Relaxed structures: SnHfBr6

In SnHfBr6, a fraction x of the Sn atoms was replaced by Ge. Every composition used one cell of 16 atoms with 2 of these sites, and the atoms and the lattice relaxed.

SnHfBr6 (C2/m), relaxed in r2SCAN+rVV10 (VASP):
{"group": "C2/m", "cell": {"a": 6.957, "b": 11.418, "c": 6.843, "beta": 106.91}, "sites": [["Br", "4i", 0.248, 0, 0.7813], ["Br", "8j", 0.2129, 0.1628, 0.2337], ["Hf", "2a", 0, 0, 0], ["Sn", "2d", 0, 0.5, 0.5]]}

SnHfBr6 (C2/m), relaxed in rev-vdW-DF2 (Quantum ESPRESSO):
{"group": "C2/m", "cell": {"a": 6.997, "b": 11.492, "c": 6.886, "beta": 107.09}, "sites": [["Br", "4i", 0.2487, 0, 0.7831], ["Br", "8j", 0.2126, 0.1632, 0.2341], ["Hf", "2a", 0, 0, 0], ["Sn", "2d", 0, 0.5, 0.5]]}

SnGeHf2Br12 (C2/m), relaxed in rev-vdW-DF2 (Quantum ESPRESSO):
{"group": "C2/m", "cell": {"a": 13.256, "b": 11.549, "c": 6.842, "beta": 101.78}, "sites": [["Br", "4i", 0.1316, 0.5, 0.3867], ["Br", "4i", 0.143, 0, 0.8944], ["Br", "8j", 0.1245, 0.3399, 0.8575], ["Br", "8j", 0.139, 0.163, 0.353], ["Ge", "2b", 0, 0.5, 0], ["Hf", "4i", 0.2431, 0.5, 0.7464], ["Sn", "2c", 0, 0, 0.5]]}

GeHfBr6 (C2/m), relaxed in r2SCAN+rVV10 (VASP):
{"group": "C2/m", "cell": {"a": 6.676, "b": 11.508, "c": 6.649, "beta": 108.02}, "sites": [["Br", "4i", 0.2443, 0, 0.7641], ["Br", "8j", 0.2335, 0.1599, 0.24], ["Ge", "2d", 0, 0.5, 0.5], ["Hf", "2a", 0, 0, 0]]}

GeHfBr6 (C2/m), relaxed in rev-vdW-DF2 (Quantum ESPRESSO):
{"group": "C2/m", "cell": {"a": 6.721, "b": 11.577, "c": 6.691, "beta": 108.17}, "sites": [["Br", "4i", 0.2441, 0, 0.7652], ["Br", "8j", 0.2333, 0.1603, 0.2403], ["Ge", "2d", 0, 0.5, 0.5], ["Hf", "2a", 0, 0, 0]]}
